Crystal record: CaPbRu2O6 (P4/mmm)

CaPbRu2O6 was derived from SrPbTi2O6 (Pmmm; itself made from PbTiO3 by substitution) by replacing Sr by Ca, then replacing Ti by Ru.

Method
We optimised the atoms and lattice with plane-wave PBE in VASP, keeping the symmetry. We then ran r2SCAN (VASP) on the result. For comparison we relaxed it with the machine-learned potential MACE-MPA-0.

Computing times, on virtual CPUs of a shared server
Method | k-points | One run
PBE (VASP) | 8×8×4 | 4.5 min on 4 CPUs
r2SCAN (VASP) | 8×8×4 | 8.9 min on 6 CPUs
MACE-MPA-0 | n/a | under 1 s on 1 CPU
One run is the wall time to compute the 10-atom cell from scratch, at fixed geometry with those k-points, plus any analysis of its bands, orbitals and charges, which differs between methods.

A machine-learned potential finds that this structure, once disturbed, distorts and gains at least 91 meV per atom. PBE often misses the gap of magnetic compounds like this one. The density of states is a broadened average over interpolated bands, and can be 20% or more from the value at the Fermi level itself. The spins were started parallel, and another order may lie lower.

Structure
{"space_group": "P4/mmm (No. 123)", "abc_angstrom": [3.953, 3.953, 7.914], "angles": [90, 90, 90], "sites": [["O", "1c", 0.5, 0.5, 0], ["O", "4i", 0, 0.5, 0.2383], ["O", "1d", 0.5, 0.5, 0.5], ["Ru", "2h", 0.5, 0.5, 0.2465], ["Ca", "1a", 0, 0, 0], ["Pb", "1b", 0, 0, 0.5]]}

Properties
Formation energy (eV/atom): PBE gives −1.320, MACE-MPA-0 gives −1.420
Spin moment per atom (μB): PBE gives 0.37, r2SCAN gives 0.42
Volume per atom (Å³): PBE gives 12.37, MACE-MPA-0 gives 12.53
Bulk modulus (GPa): MACE-MPA-0 gives 170
Density of states at E_F (states/eV per atom): PBE gives 0.44, r2SCAN gives 0.24

It has no band gap in PBE, and the states at the Fermi level are mainly Ru d and O p.

Stability
At 0 K, MACE-MPA-0 finds it unstable, with imaginary vibration at the zone centre (down to 111i cm⁻¹).